Relaxed structures: Al2B4N5P

In Al2B4N5P, one N atom in 15 (site 2 of 3) was replaced by C, O or S. All runs used one cell of 36 atoms, in which the atoms and the lattice relaxed.

Al2B4N5P (P1), relaxed in r2SCAN+D3(BJ) (VASP):
36
Lattice="2.4405 1.4102 6.378 -7.3179 -4.225 -0.0026 7.318 -4.2251 0.0001" pbc="T T T"
B 0.929 -7.253 0.043
B -1.869 -5.628 0.043
B 3.01 -5.628 0.044
B -3.941 -4.018 0.043
B 0.938 -4.018 0.044
B 5.817 -4.018 0.045
B -1.51 -3.028 0.044
B 3.368 -3.028 0.045
B 0.571 -1.403 0.045
N 2.439 -7.041 0.114
N -2.44 -4.225 0.062
N 2.439 -4.225 0.063
N -0.001 -2.816 0.115
N 4.878 -2.816 0.116
N -0.001 0 0.063
Al -4.877 -2.816 2.98
Al 0.001 -2.816 2.981
Al 4.88 -2.816 2.982
B 0.001 -5.633 3.144
N 1.431 -5.627 3.147
N -0.718 -4.398 3.145
N 4.16 -4.398 3.146
N -3.148 -2.649 3.142
N 1.731 -2.649 3.143
N 6.61 -2.649 3.144
B -2.438 -1.408 3.145
N -1.009 -1.402 3.148
B 2.441 -1.408 3.146
N 3.87 -1.402 3.149
N 1.721 -0.173 3.146
Al -2.438 -4.224 3.502
Al 2.441 -4.224 3.503
Al 0.001 0.001 3.504
P -2.439 -4.223 6.123
P 2.44 -4.223 6.124
P 7.319 -4.223 6.125

Al2B4N5P (P1), relaxed in rev-vdW-DF2 (VASP):
36
Lattice="2.4546 1.4147 6.359 -7.3584 -4.2483 -0.0011 7.3585 -4.2485 0.0029" pbc="T T T"
B 0.935 -7.296 0.047
B -1.88 -5.659 0.046
B 3.025 -5.659 0.048
B -3.961 -4.039 0.045
B 0.945 -4.039 0.046
B 5.85 -4.04 0.048
B -1.518 -3.048 0.046
B 3.388 -3.048 0.047
B 0.572 -1.411 0.046
N -2.453 -4.249 0.059
N 2.453 -4.249 0.061
N -4.906 -2.833 0.111
N 0 -2.833 0.112
N 4.905 -2.833 0.114
N 0 -0.001 0.059
Al -4.905 -2.832 2.96
Al 0.001 -2.833 2.961
Al 4.907 -2.833 2.963
B 0.001 -5.665 3.137
N 1.435 -5.659 3.137
N -0.72 -4.426 3.138
N 4.185 -4.426 3.139
N -3.164 -2.661 3.136
N 1.742 -2.661 3.137
N 6.647 -2.661 3.138
B -2.452 -1.416 3.136
N -1.018 -1.411 3.135
B 2.454 -1.416 3.137
N 3.888 -1.411 3.137
N 1.732 -0.177 3.137
Al -2.452 -4.249 3.493
Al 2.454 -4.249 3.494
Al 0.001 0 3.492
P -2.451 -4.25 6.13
P 2.454 -4.25 6.132
P 0.002 -0.002 6.13

C substituting for N (site 2 of 3) in Al2B4N5P (P1), 1 in 15, spin-polarized, relaxed in r2SCAN+D3(BJ) (VASP):
36
Lattice="2.4375 1.4319 6.3585 -7.2978 -4.2131 -0.0246 7.2951 -4.2087 -0.0133" pbc="T T T"
B -1.855 -5.594 0.042
B 3.018 -5.617 0.04
N -2.433 -4.204 0.04
B -3.932 -3.999 0.013
B 0.941 -4.032 0.043
B 5.771 -3.982 0.004
B -1.516 -3.016 0.027
N 2.431 -4.218 0.072
B 3.337 -3.012 0.073
N -4.826 -2.796 0.073
N 0 -2.84 0.179
N 4.84 -2.784 0.212
Al -0.004 -2.789 2.548
Al 4.866 -2.794 2.624
N -0.695 -4.379 2.886
N 1.716 -2.595 2.903
N -1.034 -1.405 2.934
N 4.114 -4.356 2.99
N 6.586 -2.647 3.015
N 3.878 -1.371 2.996
B 0.004 -5.628 3.103
B 4.827 -5.59 3.096
B 2.454 -1.368 3.112
Al -2.385 -4.214 3.433
N -3.158 -2.599 3.424
N 1.391 -5.615 3.465
Al 2.41 -4.145 3.454
N 1.752 -0.172 3.478
Al -0.029 -0.023 3.454
Al -4.869 -2.795 3.94
P -2.418 -4.203 6.031
P 2.452 -4.174 6.063
P 7.29 -4.17 6.068
C -4.848 -2.781 6.239
B 3.425 -5.775 6.322
B 3.015 -0.009 6.337

S substituting for N (site 2 of 3) in Al2B4N5P (P1), 1 in 15, spin-polarized, relaxed in r2SCAN+D3(BJ) (VASP):
36
Lattice="2.4206 1.4033 6.4981 -7.3903 -4.2598 0.0613 7.3895 -4.258 -0.0391" pbc="T T T"
B -1.907 -5.671 0.035
B 3.123 -5.631 0.023
N 2.473 -4.257 0.027
B 3.352 -3.008 0.005
N -2.453 -4.257 0.078
B -3.95 -4.024 0.068
B 5.653 -3.989 0.074
B -1.51 -3.071 0.071
N 0.025 -2.966 0.112
N -4.804 -2.77 0.131
N 4.821 -2.762 0.102
B 0.672 -1.664 0.093
S 7.411 -4.238 0.462
Al 4.903 -2.85 3.039
Al 2.421 -7.115 3.137
N 1.396 -5.687 3.059
N 4.169 -4.446 3.104
Al -0.046 -2.846 3.116
N 1.703 -2.666 3.118
B -0.038 -5.694 3.209
B 4.89 -5.687 3.196
N -0.762 -4.447 3.229
B 2.431 -1.426 3.234
N 3.869 -1.432 3.185
N -3.221 -2.675 3.263
N 6.64 -2.679 3.271
N -1.06 -1.426 3.312
Al 2.424 -4.27 3.379
N 1.718 -0.184 3.394
Al -2.501 -4.272 3.57
Al 7.354 -4.27 3.648
P 2.422 -4.3 6.04
P -2.509 -4.257 6.197
P -0.007 -0.01 6.254
B 3.555 -5.73 6.508
B 3.384 -2.734 6.472

S substituting for N (site 2 of 3) in Al2B4N5P (P1), 1 in 15, spin-polarized, relaxed in rev-vdW-DF2 (VASP):
36
Lattice="2.4302 1.4147 6.4587 -7.433 -4.2886 0.0646 7.4301 -4.2832 -0.0451" pbc="T T T"
B 1.135 -7.177 0.027
B -1.913 -5.716 0.038
B 3.131 -5.678 0.012
N 2.487 -4.296 0.014
B 3.368 -3.046 -0.018
N -2.465 -4.298 0.076
B -3.97 -4.065 0.067
B 5.674 -4.022 0.073
B -1.511 -3.112 0.077
N 0.025 -2.999 0.101
N -4.836 -2.8 0.122
N 4.854 -2.803 0.074
B 0.672 -1.688 0.069
S 0.028 0 0.517
Al 4.924 -2.849 3.014
Al 2.434 -7.148 3.109
N 1.397 -5.714 3.055
N 4.193 -4.461 3.083
Al -0.048 -2.85 3.097
N 1.713 -2.667 3.116
N 3.883 -1.421 3.136
B -0.043 -5.716 3.187
B 4.915 -5.706 3.178
N -0.767 -4.465 3.2
N -3.238 -2.673 3.25
N 6.673 -2.676 3.241
B 2.442 -1.422 3.208
N -1.071 -1.42 3.297
Al 2.435 -4.286 3.357
N 1.727 -0.175 3.37
Al -2.517 -4.287 3.541
Al 7.393 -4.279 3.61
P 2.428 -4.333 6.037
P -2.525 -4.296 6.165
P -0.013 -0.024 6.253
B 3.397 -2.755 6.434
